Relaxed structures: NaF

In NaF, one Na atom in 16 was replaced by Zn or Ba. All runs used one cell of 32 atoms, in which the atoms and the lattice relaxed.

Zn substituting for Na in NaF (Fm-3m), 1 in 16, spin-polarized, relaxed in PBEsol (GPAW):
{"group": "Im-3m", "cell": {"a": 9.299}, "sites": [["F", "8c", 0.25, 0.25, 0.25], ["F", "12d", 0, 0.25, 0.5], ["F", "12e", 0, 0, 0.253], ["Na", "6b", 0, 0, 0.5], ["Na", "24h", 0, 0.2503, 0.2503], ["Zn", "2a", 0, 0, 0]]}

Zn substituting for Na in NaF (Fm-3m), 1 in 16, spin-polarized, relaxed in PBE (SIESTA):
{"group": "Im-3m", "cell": {"a": 9.474}, "sites": [["F", "8c", 0.25, 0.25, 0.25], ["F", "12d", 0, 0.25, 0.5], ["F", "12e", 0, 0, 0.2543], ["Na", "6b", 0, 0, 0.5], ["Na", "24h", 0, 0.2502, 0.2502], ["Zn", "2a", 0, 0, 0]]}

Ba substituting for Na in NaF (Fm-3m), 1 in 16, relaxed in PBEsol (GPAW):
{"group": "Im-3m", "cell": {"a": 9.584}, "sites": [["Ba", "2a", 0, 0, 0], ["F", "8c", 0.25, 0.25, 0.25], ["F", "12d", 0, 0.25, 0.5], ["F", "12e", 0, 0, 0.2635], ["Na", "6b", 0, 0, 0.5], ["Na", "24h", 0, 0.2596, 0.2596]]}

Ba substituting for Na in NaF (Fm-3m), 1 in 16, relaxed in PBE (SIESTA):
{"group": "Im-3m", "cell": {"a": 9.76}, "sites": [["Ba", "2a", 0, 0, 0], ["F", "8c", 0.25, 0.25, 0.25], ["F", "12d", 0, 0.25, 0.5], ["F", "12e", 0, 0, 0.2622], ["Na", "6b", 0, 0, 0.5], ["Na", "24h", 0, 0.2594, 0.2594]]}
